Relaxed structures: CaSc2MoO6

In CaSc2MoO6, one O atom in 24 (4-fold site) was replaced by H, N or Cl. All runs used one cell of 40 atoms, in which the atoms and the lattice relaxed.

H substituting for O (4-fold site) in CaSc2MoO6 (R3), 1 in 24, spin-polarized, relaxed in r2SCAN (doubtful: the cells may differ in a second way, such as a distortion that only some of them made, so their differences needn't come from the stated change):
40
Lattice="-5.4998 -3.1699 -4.8183 -5.3297 3.1752 4.8483 -0.006 6.2088 -4.8178" pbc="T T T"
O -4.447 1.53 -6.536
O -7.345 2.956 -6.495
O -4.607 4.707 -6.496
Sc -5.524 3.062 -5.723
Ca -2.771 1.486 -4.804
Ca -8.115 1.558 -4.705
O -6.628 -1.403 -4.096
O -5.932 1.71 -4.064
O -3.32 6.367 -4.076
O -3.664 -0.412 -4.037
O -9.37 3.32 -4.025
O -6.298 4.265 -4.039
O -0.953 4.34 -4.046
O -8.671 6.39 -4.016
H -3.887 3.288 -3.875
Sc -5.473 -0.059 -3.094
Sc -8.131 4.681 -3.054
Sc -2.627 4.8 -3.017
Mo -5.324 3.154 -2.677
O -1.792 -0.017 -1.777
O -7.119 0.064 -1.755
O -4.538 1.532 -1.8
O -1.794 3.214 -1.765
O -4.428 4.667 -1.754
O -9.964 1.526 -1.74
O -7.231 3.231 -1.726
O -7.283 6.207 -1.713
O -4.598 7.895 -1.716
Sc -8.049 1.579 -0.808
Sc -2.699 1.586 -0.779
Sc -5.412 6.28 -0.791
Ca -10.769 0.007 0.007
Ca -5.418 -0.009 -0.005
O -6.536 1.79 0.737
O -3.607 2.848 0.713
O -5.996 4.856 0.78
Sc -5.362 3.126 1.688
Mo -2.689 1.625 2.129
Mo -8.04 1.64 2.173
Mo -5.319 6.235 2.177

H substituting for O (4-fold site) in CaSc2MoO6 (R3), 1 in 24, spin-polarized, relaxed in PBEsol:
40
Lattice="-5.4489 -3.1269 -4.7811 -5.291 3.15 4.8111 -0.0162 6.1918 -4.8132" pbc="T T T"
O -4.418 1.55 -6.51
O -7.309 3.019 -6.469
O -4.553 4.707 -6.489
Sc -5.485 3.083 -5.693
Ca -2.749 1.521 -4.795
Ca -8.066 1.563 -4.69
O -5.903 1.718 -4.055
O -3.298 6.374 -4.052
O -6.592 -1.383 -4.036
O -3.634 -0.363 -4.045
O -9.27 3.327 -4.025
O -6.244 4.291 -4.044
O -0.95 4.337 -4.033
O -8.617 6.381 -4.021
H -3.868 3.297 -3.898
Sc -5.401 -0.027 -3.088
Sc -8.05 4.676 -3.055
Sc -2.62 4.777 -2.998
Mo -5.285 3.148 -2.693
O -7.102 0.017 -1.758
O -1.755 -0.009 -1.751
O -4.52 1.511 -1.778
O -9.892 1.534 -1.727
O -7.159 3.217 -1.734
O -1.802 3.22 -1.74
O -4.38 4.649 -1.734
O -7.215 6.171 -1.704
O -4.501 7.868 -1.739
Sc -8.011 1.599 -0.814
Sc -2.674 1.586 -0.815
Sc -5.364 6.24 -0.803
Ca -10.694 0.029 0.011
Ca -5.367 0.011 -0.015
O -6.491 1.772 0.741
O -3.586 2.82 0.72
O -5.953 4.85 0.758
Sc -5.343 3.141 1.687
Mo -7.991 1.609 2.138
Mo -2.689 1.613 2.107
Mo -5.282 6.235 2.133

H substituting for O (4-fold site) in CaSc2MoO6 (R3), 1 in 24, spin-polarized, relaxed in HISS:
40
Lattice="-5.4862 -3.1628 -4.806 -5.3127 3.1654 4.8333 -0.0056 6.1897 -4.8026" pbc="T T T"
O -4.444 1.518 -6.524
O -7.321 2.934 -6.481
O -4.593 4.687 -6.485
Sc -5.514 3.051 -5.706
Ca -8.096 1.543 -4.691
O -6.612 -1.389 -4.087
O -3.297 6.342 -4.063
O -3.651 -0.418 -4.021
O -5.912 1.719 -4.047
O -9.348 3.304 -4.006
O -6.265 4.25 -4.021
O -0.94 4.32 -4.023
O -8.65 6.376 -3.998
H -3.871 3.268 -3.853
Sc -5.456 -0.056 -3.083
Sc -8.106 4.664 -3.049
Sc -2.619 4.779 -3.005
Mo -5.318 3.137 -2.662
O -1.795 -0.018 -1.789
O -7.091 0.074 -1.751
O -9.933 1.523 -1.752
O -4.524 1.53 -1.802
O -1.79 3.201 -1.769
O -4.423 4.654 -1.767
O -7.21 3.218 -1.729
O -7.266 6.187 -1.711
O -4.596 7.877 -1.711
Sc -8.031 1.567 -0.802
Sc -2.69 1.578 -0.772
Sc -5.392 6.265 -0.789
Ca -10.746 0.009 0.005
Ca -5.394 -0.003 -0.005
Ca -8.068 4.638 0.037
O -6.526 1.781 0.745
O -3.602 2.83 0.707
O -5.971 4.849 0.779
Sc -5.345 3.116 1.688
Mo -2.677 1.622 2.126
Mo -8.018 1.628 2.162
Mo -5.306 6.217 2.167

H substituting for O (4-fold site) in CaSc2MoO6 (R3), 1 in 24, spin-polarized, relaxed in HSE06:
40
Lattice="-5.495 -3.1694 -4.8232 -5.318 3.1705 4.8481 -0.0059 6.1962 -4.8152" pbc="T T T"
O -4.449 1.518 -6.54
O -7.333 2.941 -6.5
O -4.6 4.69 -6.5
Sc -5.52 3.049 -5.726
Ca -2.763 1.474 -4.802
Ca -5.41 6.183 -4.819
Ca -8.105 1.55 -4.702
O -6.62 -1.399 -4.102
O -5.922 1.711 -4.062
O -3.306 6.353 -4.076
O -3.659 -0.421 -4.036
O -9.361 3.31 -4.022
O -6.284 4.25 -4.036
O -0.947 4.326 -4.04
O -8.657 6.378 -4.01
H -3.88 3.278 -3.871
Sc -5.468 -0.062 -3.094
Sc -8.121 4.668 -3.05
Sc -2.619 4.791 -3.011
Mo -5.32 3.145 -2.678
O -1.801 -0.02 -1.792
O -7.106 0.066 -1.758
O -9.945 1.526 -1.755
O -4.528 1.535 -1.809
O -1.789 3.205 -1.773
O -4.432 4.659 -1.77
O -7.218 3.22 -1.73
O -7.275 6.196 -1.714
O -4.596 7.882 -1.714
Sc -8.034 1.57 -0.808
Sc -2.695 1.583 -0.777
Sc -5.404 6.273 -0.79
Ca -10.752 0.005 0.004
O -6.529 1.782 0.742
O -3.602 2.839 0.71
O -5.978 4.85 0.782
Sc -5.351 3.115 1.691
Mo -2.68 1.624 2.124
Mo -8.028 1.633 2.166
Mo -5.309 6.221 2.173

N substituting for O (4-fold site) in CaSc2MoO6 (R3), 1 in 24, spin-polarized, relaxed in r2SCAN (doubtful: the cells may differ in a second way, such as a distortion that only some of them made, so their differences needn't come from the stated change):
40
Lattice="-5.5091 -3.1573 -4.8398 -5.294 3.1669 4.8161 -0.0325 6.2406 -4.8463" pbc="T T T"
O -4.482 1.569 -6.573
O -7.358 3.038 -6.561
O -4.575 4.763 -6.633
Sc -5.527 3.109 -5.734
Ca -5.408 6.238 -4.86
Ca -8.159 1.558 -4.788
O -6.674 -1.37 -4.082
O -3.671 -0.373 -4.08
O -6.035 1.703 -4.085
O -9.358 3.33 -4.089
O -6.356 4.352 -4.118
O -8.692 6.39 -4.129
O -3.295 6.466 -4.054
N -3.943 3.336 -4.007
O -0.924 4.369 -4.035
Sc -5.454 -0.013 -3.16
Sc -8.111 4.684 -3.157
Sc -2.651 4.781 -3.048
Mo -5.226 3.121 -2.824
O -7.169 -0.037 -1.812
O -9.94 1.549 -1.801
O -4.592 1.509 -1.751
O -7.212 3.208 -1.82
O -7.203 6.248 -1.798
O -4.494 7.918 -1.769
O -1.734 0.03 -1.723
O -1.776 3.253 -1.74
O -4.397 4.689 -1.727
Sc -8.059 1.605 -0.863
Sc -2.697 1.596 -0.841
Sc -5.361 6.258 -0.811
Ca -8.062 4.678 -0.082
Ca -10.788 0.03 -0.022
O -6.572 1.775 0.749
O -3.636 2.837 0.731
O -5.979 4.88 0.739
Sc -5.404 3.19 1.685
Mo -8.034 1.541 2.125
Mo -2.716 1.636 2.137
Mo -5.288 6.27 2.148

N substituting for O (4-fold site) in CaSc2MoO6 (R3), 1 in 24, spin-polarized, relaxed in PBEsol:
40
Lattice="-5.4662 -3.1309 -4.7931 -5.2927 3.1491 4.8093 -0.0196 6.1862 -4.8126" pbc="T T T"
O -4.454 1.525 -6.52
O -7.316 3.03 -6.504
O -4.543 4.727 -6.544
Sc -5.47 3.088 -5.672
Ca -5.385 6.177 -4.795
Ca -8.103 1.558 -4.743
O -6.328 4.301 -4.063
O -6.625 -1.374 -4.029
O -3.637 -0.36 -4.031
O -6.003 1.682 -4.035
O -9.296 3.307 -4.043
N -3.918 3.299 -3.985
O -0.913 4.334 -4.017
O -8.649 6.369 -4.043
O -3.291 6.397 -4.027
Sc -5.426 -0.018 -3.099
Sc -8.068 4.645 -3.101
Sc -2.644 4.725 -3.034
Mo -5.205 3.092 -2.779
O -7.13 -0.028 -1.752
O -7.165 3.197 -1.779
O -7.183 6.204 -1.767
O -1.757 0.001 -1.728
O -9.906 1.545 -1.739
O -4.584 1.512 -1.706
O -1.769 3.22 -1.713
O -4.387 4.637 -1.706
O -4.475 7.873 -1.732
Sc -8.018 1.599 -0.831
Sc -2.691 1.587 -0.811
Sc -5.336 6.222 -0.8
Ca -10.729 0.04 0.013
Ca -8.022 4.659 -0.043
O -6.521 1.769 0.757
O -3.598 2.822 0.751
O -5.953 4.858 0.765
Sc -5.366 3.158 1.698
Mo -8.008 1.574 2.133
Mo -2.693 1.609 2.127
Mo -5.284 6.244 2.143

N substituting for O (4-fold site) in CaSc2MoO6 (R3), 1 in 24, spin-polarized, relaxed in HSE06:
40
Lattice="-5.501 -3.1524 -4.8402 -5.2861 3.1617 4.8165 -0.0323 6.2274 -4.8446" pbc="T T T"
O -4.48 1.563 -6.575
O -7.344 3.035 -6.564
O -4.566 4.75 -6.63
Sc -5.52 3.1 -5.734
Ca -5.399 6.228 -4.853
Ca -8.147 1.552 -4.783
O -6.668 -1.369 -4.076
O -3.667 -0.379 -4.076
O -6.025 1.704 -4.077
O -9.349 3.322 -4.084
O -6.341 4.339 -4.111
O -8.679 6.378 -4.12
N -3.938 3.322 -3.995
O -0.921 4.356 -4.031
O -3.285 6.456 -4.048
Sc -5.446 -0.013 -3.153
Sc -8.098 4.671 -3.15
Sc -2.644 4.775 -3.039
Mo -5.215 3.118 -2.833
O -7.16 -0.038 -1.814
O -4.579 1.511 -1.758
O -9.926 1.551 -1.809
O -7.211 3.201 -1.82
O -7.19 6.242 -1.804
O -4.484 7.896 -1.78
O -1.733 0.029 -1.731
O -1.772 3.244 -1.744
O -4.393 4.681 -1.735
Sc -8.05 1.601 -0.863
Sc -2.691 1.591 -0.84
Sc -5.353 6.245 -0.811
Ca -8.048 4.663 -0.079
Ca -10.772 0.029 -0.021
O -3.627 2.827 0.736
O -5.966 4.873 0.742
O -6.57 1.773 0.752
Sc -5.397 3.181 1.687
Mo -8.026 1.538 2.119
Mo -2.709 1.638 2.132
Mo -5.283 6.257 2.142

Cl substituting for O (4-fold site) in CaSc2MoO6 (R3), 1 in 24, spin-polarized, relaxed in r2SCAN (doubtful: the cells may differ in a second way, such as a distortion that only some of them made, so their differences needn't come from the stated change):
40
Lattice="-5.5867 -3.2381 -4.9236 -5.3328 3.2021 4.8896 -0.0108 6.2141 -4.8333" pbc="T T T"
O -4.567 1.43 -6.678
O -4.61 4.637 -6.697
O -7.434 3.068 -6.504
Sc -5.629 3.043 -5.74
Ca -8.239 1.425 -4.661
O -3.795 -0.493 -4.176
O -9.39 3.29 -4.161
Cl -3.595 3.262 -4.249
O -6.784 -1.4 -4.116
O -6.06 1.682 -4.129
O -6.333 4.345 -4.137
O -8.804 6.319 -4.13
O -3.27 6.447 -3.986
O -0.89 4.398 -3.937
Sc -8.157 4.615 -3.256
Sc -5.499 -0.051 -3.182
Sc -2.584 4.89 -2.774
Mo -5.493 3.074 -2.668
O -7.277 -0.083 -1.863
O -7.425 3.026 -1.911
O -1.793 -0.016 -1.76
O -4.592 1.368 -1.754
O -10.104 1.46 -1.849
O -7.208 6.193 -1.831
O -4.407 4.748 -1.698
O -4.531 7.953 -1.723
O -1.834 3.302 -1.609
Sc -8.267 1.417 -0.887
Sc -2.743 1.605 -0.877
Sc -5.336 6.267 -0.759
Ca -7.879 4.306 -0.154
Ca -5.39 0.064 0.013
Ca -0.057 0.065 0.004
O -6.703 1.865 0.713
O -3.751 2.799 0.732
O -5.993 4.957 0.836
Sc -5.473 3.21 1.774
Mo -8.127 1.51 2.129
Mo -2.766 1.689 2.137
Mo -5.29 6.416 2.226

Cl substituting for O (4-fold site) in CaSc2MoO6 (R3), 1 in 24, spin-polarized, relaxed in PBEsol:
40
Lattice="-5.5479 -3.2086 -4.8901 -5.2968 3.1688 4.8602 -0.0067 6.1742 -4.816" pbc="T T T"
O -4.576 4.621 -6.651
O -4.505 1.428 -6.633
O -7.389 3.079 -6.453
Sc -5.558 3.004 -5.739
Ca -8.168 1.429 -4.653
Cl -3.571 3.251 -4.227
O -6.74 -1.383 -4.099
O -3.762 -0.484 -4.141
O -6.008 1.686 -4.092
O -9.338 3.249 -4.131
O -6.281 4.3 -4.088
O -8.738 6.278 -4.107
O -3.272 6.403 -3.995
O -0.887 4.404 -3.939
Sc -5.463 -0.053 -3.154
Sc -8.122 4.586 -3.212
Sc -2.548 4.886 -2.793
Mo -5.444 3.074 -2.665
O -7.333 2.993 -1.9
O -7.191 -0.097 -1.819
O -1.802 -0.025 -1.757
O -10.028 1.435 -1.819
O -4.584 1.414 -1.754
O -7.174 6.136 -1.806
O -4.41 4.67 -1.716
O -4.504 7.884 -1.723
O -1.813 3.278 -1.618
Sc -8.199 1.395 -0.881
Sc -2.725 1.594 -0.867
Sc -5.323 6.226 -0.762
Ca -7.835 4.272 -0.162
Ca -5.368 0.037 -0.002
Ca -0.04 0.075 -0.008
O -6.634 1.83 0.703
O -3.702 2.788 0.73
O -5.968 4.911 0.83
Sc -5.428 3.167 1.766
Mo -8.063 1.505 2.111
Mo -2.737 1.673 2.124
Mo -5.278 6.336 2.188

Cl substituting for O (4-fold site) in CaSc2MoO6 (R3), 1 in 24, spin-polarized, relaxed in HISS:
40
Lattice="-5.5658 -3.2299 -4.9068 -5.3152 3.198 4.8731 -0.0131 6.1981 -4.8141" pbc="T T T"
O -4.571 1.426 -6.673
O -4.601 4.624 -6.673
O -7.409 3.056 -6.503
Sc -5.616 3.032 -5.725
Ca -8.212 1.432 -4.664
Cl -3.596 3.265 -4.246
O -6.763 -1.404 -4.091
O -3.77 -0.495 -4.147
O -6.036 1.68 -4.114
O -9.366 3.281 -4.135
O -6.321 4.324 -4.12
O -8.765 6.317 -4.105
O -3.259 6.44 -3.959
O -0.887 4.373 -3.924
Sc -5.481 -0.046 -3.161
Sc -8.133 4.607 -3.232
Sc -2.58 4.87 -2.778
Mo -5.474 3.069 -2.66
O -7.255 -0.07 -1.863
O -7.399 3.045 -1.887
O -1.787 -0.02 -1.763
O -10.07 1.46 -1.838
O -7.188 6.186 -1.831
O -4.572 1.365 -1.747
O -4.391 4.743 -1.698
O -4.511 7.932 -1.726
O -1.829 3.283 -1.619
Sc -8.229 1.431 -0.877
Sc -2.733 1.595 -0.86
Sc -5.323 6.259 -0.757
Ca -7.861 4.313 -0.138
Ca -5.375 0.055 0.019
Ca -0.049 0.059 0.008
O -6.682 1.854 0.727
O -3.72 2.8 0.744
O -5.967 4.949 0.835
Sc -5.447 3.201 1.772
Mo -8.106 1.513 2.121
Mo -2.745 1.691 2.133
Mo -5.277 6.387 2.214

Cl substituting for O (4-fold site) in CaSc2MoO6 (R3), 1 in 24, spin-polarized, relaxed in HSE06:
40
Lattice="-5.5801 -3.236 -4.9274 -5.3215 3.1994 4.8881 -0.0128 6.204 -4.8307" pbc="T T T"
O -4.583 1.424 -6.695
O -4.606 4.625 -6.699
O -7.421 3.057 -6.524
Sc -5.629 3.037 -5.744
Ca -8.228 1.421 -4.67
Cl -3.601 3.257 -4.254
O -3.787 -0.496 -4.17
O -9.378 3.283 -4.157
O -6.776 -1.403 -4.112
O -6.052 1.68 -4.129
O -6.331 4.331 -4.14
O -8.782 6.315 -4.126
O -3.263 6.441 -3.98
O -0.891 4.38 -3.939
Sc -5.492 -0.05 -3.177
Sc -8.146 4.606 -3.25
Sc -2.583 4.877 -2.778
Mo -5.486 3.068 -2.678
O -7.276 -0.078 -1.876
O -10.088 1.458 -1.852
O -7.41 3.037 -1.899
O -1.792 -0.016 -1.768
O -4.586 1.367 -1.754
O -7.196 6.195 -1.839
O -4.402 4.745 -1.706
O -4.517 7.936 -1.731
O -1.833 3.287 -1.621
Sc -8.252 1.421 -0.889
Sc -2.741 1.599 -0.876
Sc -5.325 6.259 -0.761
Ca -7.861 4.301 -0.138
Ca -5.382 0.062 0.021
Ca -0.054 0.063 0.012
O -6.693 1.861 0.722
O -3.736 2.796 0.74
O -5.972 4.949 0.835
Sc -5.458 3.204 1.781
Mo -8.116 1.509 2.121
Mo -2.754 1.689 2.132
Mo -5.281 6.402 2.218
